Relaxed structures: O

In pure O, every O atom was replaced by S or Se. Each began in the structure of O, and the atoms and the lattice relaxed within its symmetry.

O (C2/m), spin-polarized, relaxed in LDA (VASP):
{"group": "C2/m", "cell": {"a": 5.393, "b": 3.177, "c": 4.012, "beta": 123.22}, "sites": [["O", "4i", 0.0169, 0, 0.1634]]}

O (C2/m), spin-polarized, relaxed in HSE06+D3(BJ) (our DFT code):
{"group": "C2/m", "cell": {"a": 6.322, "b": 3.612, "c": 4.423, "beta": 123.61}, "sites": [["O", "4i", 0.0135, 0, 0.1444]]}

Se (C2/m), relaxed in rVV10 (our DFT code):
{"group": "C2/m", "cell": {"a": 7.505, "b": 3.903, "c": 4.888, "beta": 126.33}, "sites": [["Se", "4i", 0.1814, 0, 0.2413]]}

Se (C2/m), relaxed in HSE06+D3(BJ) (our DFT code):
{"group": "C2/m", "cell": {"a": 7.337, "b": 3.608, "c": 4.803, "beta": 126.51}, "sites": [["Se", "4i", 0.1815, 0, 0.2427]]}
